Relaxed structures: MgTiIrPt

Films of MgTiIrPt with (100) faces were cut to different thicknesses. Each has the bulk's composition, and bare surfaces. The in-plane lattice was held at the bulk's, and all atoms relaxed.

MgTiIrPt (I-4m2), relaxed in PBEsol:
{"group": "I-4m2", "cell": {"a": 4.136, "c": 6.927}, "sites": [["Ir", "2d", 0, 0.5, 0.75], ["Mg", "2a", 0, 0, 0], ["Pt", "2c", 0, 0.5, 0.25], ["Ti", "2b", 0, 0, 0.5]]}

The (100) surface of MgTiIrPt (I-4m2), 4.1 Å film, relaxed in r2SCAN:
8
Lattice="4.1667 0 0 0 6.9165 0 0 0 15.0669" pbc="T T F"
Mg 2.083 3.611 6.064
Pt 0 1.493 6.472
Ti 2.083 6.785 6.741
Ir 0 5.401 6.819
Ir 2.083 1.943 8.248
Ti 0 3.327 8.326
Pt 2.083 4.951 8.595
Mg 0 0.153 9.003

The (100) surface of MgTiIrPt (I-4m2), 4.1 Å film, relaxed in PBEsol:
8
Lattice="4.1362 0 0 0 6.927 0 0 0 15.0669" pbc="T T F"
Mg 2.068 3.609 6.057
Pt 0 1.49 6.493
Ir 0 5.417 6.813
Ti 2.068 6.802 6.754
Ir 2.068 1.954 8.254
Ti 0 3.338 8.313
Pt 2.068 4.953 8.574
Mg 0 0.145 9.01

The (100) surface of MgTiIrPt (I-4m2), 6.2 Å film, relaxed in r2SCAN:
12
Lattice="4.1667 0 0 0 6.9165 0 0 0 17.1339" pbc="T T F"
Mg 2.083 3.471 6.095
Pt 0 1.674 6.579
Ir 0 5.292 6.61
Ti 2.083 6.847 6.562
Mg 0 0.035 8.567
Ir 2.083 1.848 8.567
Ti 0 3.445 8.567
Pt 2.083 5.061 8.567
Ir 0 5.292 10.524
Pt 0 1.674 10.555
Ti 2.083 6.847 10.572
Mg 2.083 3.471 11.039

The (100) surface of MgTiIrPt (I-4m2), 6.2 Å film, relaxed in PBEsol:
12
Lattice="4.1362 0 0 0 6.927 0 0 0 17.1339" pbc="T T F"
Mg 2.068 3.478 6.096
Pt 0 1.677 6.593
Ir 0 5.295 6.628
Ti 2.068 6.856 6.578
Mg 0 0.038 8.567
Ir 2.068 1.854 8.567
Ti 0 3.445 8.567
Pt 2.068 5.075 8.567
Pt 0 1.677 10.541
Ir 0 5.295 10.506
Ti 2.068 6.856 10.555
Mg 2.068 3.478 11.038

The (100) surface of MgTiIrPt (I-4m2), 8.3 Å film, relaxed in r2SCAN:
16
Lattice="4.1667 0 0 0 6.9165 0 0 0 19.2008" pbc="T T F"
Mg 2.083 3.46 6.048
Ti 2.083 6.899 6.51
Pt 0 1.612 6.558
Ir 0 5.262 6.617
Ti 0 3.455 8.413
Ir 2.083 1.795 8.51
Mg 0 0.01 8.62
Pt 2.083 5.174 8.569
Pt 0 1.715 10.632
Mg 2.083 3.468 10.581
Ir 0 5.253 10.691
Ti 2.083 6.914 10.788
Ir 2.083 1.804 12.584
Pt 2.083 5.07 12.643
Ti 0 3.441 12.691
Mg 0 0.002 13.153

The (100) surface of MgTiIrPt (I-4m2), 8.3 Å film, relaxed in PBEsol:
16
Lattice="4.1362 0 0 0 6.927 0 0 0 19.2008" pbc="T T F"
Mg 2.068 3.471 6.062
Ti 2.068 6.9 6.534
Pt 0 1.62 6.582
Ir 0 5.274 6.641
Ti 0 3.457 8.424
Ir 2.068 1.795 8.514
Mg 0 0.011 8.632
Pt 2.068 5.18 8.574
Pt 0 1.717 10.626
Mg 2.068 3.474 10.568
Ir 0 5.259 10.687
Ti 2.068 6.92 10.776
Ir 2.068 1.811 12.56
Pt 2.068 5.083 12.619
Ti 0 3.436 12.667
Mg 0 0.008 13.139

The (100) surface of MgTiIrPt (I-4m2), 10.3 Å film, relaxed in r2SCAN:
20
Lattice="4.1667 0 0 0 6.9165 0 0 0 21.2677" pbc="T T F"
Mg 2.083 3.456 6.024
Pt 0 1.599 6.549
Ti 2.083 6.897 6.506
Ir 0 5.262 6.603
Ti 0 3.458 8.384
Ir 2.083 1.81 8.514
Mg 0 0.017 8.609
Pt 2.083 5.151 8.573
Ti 2.083 0.007 10.634
Pt 0 1.782 10.634
Mg 2.083 3.452 10.634
Ir 0 5.166 10.634
Mg 0 0.017 12.659
Pt 2.083 5.151 12.695
Ir 2.083 1.81 12.754
Ti 0 3.458 12.884
Pt 0 1.599 14.719
Ir 0 5.262 14.664
Ti 2.083 6.897 14.761
Mg 2.083 3.456 15.243

The (100) surface of MgTiIrPt (I-4m2), 10.3 Å film, relaxed in PBEsol:
20
Lattice="4.1362 0 0 0 6.927 0 0 0 21.2677" pbc="T T F"
Mg 2.068 3.47 6.051
Ti 2.068 6.894 6.544
Pt 0 1.611 6.587
Ir 0 5.278 6.637
Ti 0 3.461 8.41
Ir 2.068 1.807 8.527
Mg 0 0.017 8.633
Pt 2.068 5.155 8.586
Ti 2.068 0.006 10.634
Pt 0 1.789 10.634
Mg 2.068 3.454 10.634
Ir 0 5.168 10.634
Mg 0 0.017 12.635
Ir 2.068 1.807 12.741
Pt 2.068 5.155 12.682
Ti 0 3.461 12.858
Ir 0 5.278 14.631
Pt 0 1.611 14.681
Ti 2.068 6.894 14.724
Mg 2.068 3.47 15.217
